Relaxed structures: Cu5Sn

Films of Cu5Sn with (100) faces were cut to different thicknesses. Each has the bulk's composition, and bare surfaces. The in-plane lattice was held at the bulk's, and all atoms relaxed.

Cu5Sn (Cmmm), relaxed in r2SCAN:
{"group": "Cmmm", "cell": {"a": 3.84, "b": 10.749, "c": 3.821}, "sites": [["Cu", "2a", 0, 0, 0], ["Cu", "4i", 0, 0.3245, 0], ["Cu", "4j", 0, 0.1727, 0.5], ["Sn", "2c", 0, 0.5, 0.5]]}

The (100) surface of Cu5Sn (Cmmm), 3.8 Å film, relaxed in r2SCAN:
12
Lattice="10.7493 0 0 0 3.821 0 0 0 14.8956" pbc="T T F"
Sn 0 1.911 5.991
Cu 1.96 0 6.498
Cu 8.789 0 6.498
Cu 5.375 0 6.848
Cu 3.706 1.911 6.808
Cu 7.044 1.911 6.808
Cu 0 0 8.048
Cu 1.669 1.911 8.088
Cu 9.08 1.911 8.088
Cu 3.415 0 8.398
Cu 7.334 0 8.398
Sn 5.375 1.911 8.905

The (100) surface of Cu5Sn (Cmmm), 3.8 Å film, relaxed in PBEsol:
12
Lattice="10.7807 0 0 0 3.791 0 0 0 14.8956" pbc="T T F"
Sn 0 1.895 6.02
Cu 1.957 0 6.509
Cu 8.823 0 6.509
Cu 5.39 0 6.83
Cu 3.704 1.895 6.789
Cu 7.077 1.895 6.789
Cu 0 0 8.066
Cu 1.686 1.895 8.107
Cu 9.094 1.895 8.107
Cu 3.433 0 8.387
Cu 7.348 0 8.387
Sn 5.39 1.895 8.876

The (100) surface of Cu5Sn (Cmmm), 5.7 Å film, relaxed in r2SCAN:
18
Lattice="10.7493 0 0 0 3.821 0 0 0 16.7912" pbc="T T F"
Sn 0 1.911 6.128
Cu 1.818 0 6.614
Cu 5.375 0 6.603
Cu 8.931 0 6.614
Cu 3.433 1.911 6.657
Cu 7.317 1.911 6.657
Cu 0 0 8.396
Cu 3.455 0 8.396
Cu 7.294 0 8.396
Cu 1.631 1.911 8.396
Sn 5.375 1.911 8.396
Cu 9.118 1.911 8.396
Cu 3.433 1.911 10.135
Cu 7.317 1.911 10.135
Cu 1.818 0 10.178
Cu 5.375 0 10.188
Cu 8.931 0 10.178
Sn 0 1.911 10.663

The (100) surface of Cu5Sn (Cmmm), 5.7 Å film, relaxed in PBEsol:
18
Lattice="10.7807 0 0 0 3.791 0 0 0 16.7912" pbc="T T F"
Sn 0 1.895 6.145
Cu 1.828 0 6.628
Cu 5.39 0 6.602
Cu 8.953 0 6.628
Cu 3.455 1.895 6.659
Cu 7.326 1.895 6.659
Cu 0 0 8.396
Cu 3.473 0 8.396
Cu 7.308 0 8.396
Cu 1.651 1.895 8.396
Sn 5.39 1.895 8.396
Cu 9.13 1.895 8.396
Cu 3.455 1.895 10.132
Cu 7.326 1.895 10.132
Cu 1.828 0 10.163
Cu 5.39 0 10.189
Cu 8.953 0 10.163
Sn 0 1.895 10.646

The (100) surface of Cu5Sn (Cmmm), 7.6 Å film, relaxed in r2SCAN:
24
Lattice="10.7493 0 0 0 3.821 0 0 0 18.6869" pbc="T T F"
Sn 0 1.911 6.196
Cu 1.804 0 6.647
Cu 5.375 0 6.556
Cu 8.945 0 6.647
Cu 3.434 1.911 6.604
Cu 7.315 1.911 6.604
Sn 5.375 1.911 8.333
Cu 0 0 8.422
Cu 3.478 0 8.386
Cu 7.272 0 8.386
Cu 1.776 1.911 8.423
Cu 8.973 1.911 8.423
Cu 1.897 0 10.301
Cu 5.375 0 10.265
Cu 8.852 0 10.301
Cu 3.599 1.911 10.264
Cu 7.151 1.911 10.264
Sn 0 1.911 10.354
Cu 3.571 0 12.04
Cu 7.179 0 12.04
Cu 0 0 12.131
Cu 1.941 1.911 12.083
Cu 8.808 1.911 12.083
Sn 5.375 1.911 12.49

The (100) surface of Cu5Sn (Cmmm), 7.6 Å film, relaxed in PBEsol:
24
Lattice="10.7807 0 0 0 3.791 0 0 0 18.6869" pbc="T T F"
Sn 0 1.895 6.213
Cu 5.39 0 6.574
Cu 3.468 1.895 6.621
Cu 7.313 1.895 6.621
Cu 1.825 0 6.662
Cu 8.955 0 6.662
Cu 0 0 8.408
Cu 3.495 0 8.401
Cu 7.286 0 8.401
Cu 1.79 1.895 8.42
Sn 5.39 1.895 8.362
Cu 8.991 1.895 8.42
Cu 1.896 0 10.286
Cu 5.39 0 10.279
Cu 8.885 0 10.286
Sn 0 1.895 10.325
Cu 3.6 1.895 10.267
Cu 7.18 1.895 10.267
Cu 3.565 0 12.025
Cu 7.216 0 12.025
Cu 0 0 12.113
Cu 1.922 1.895 12.066
Cu 8.858 1.895 12.066
Sn 5.39 1.895 12.474
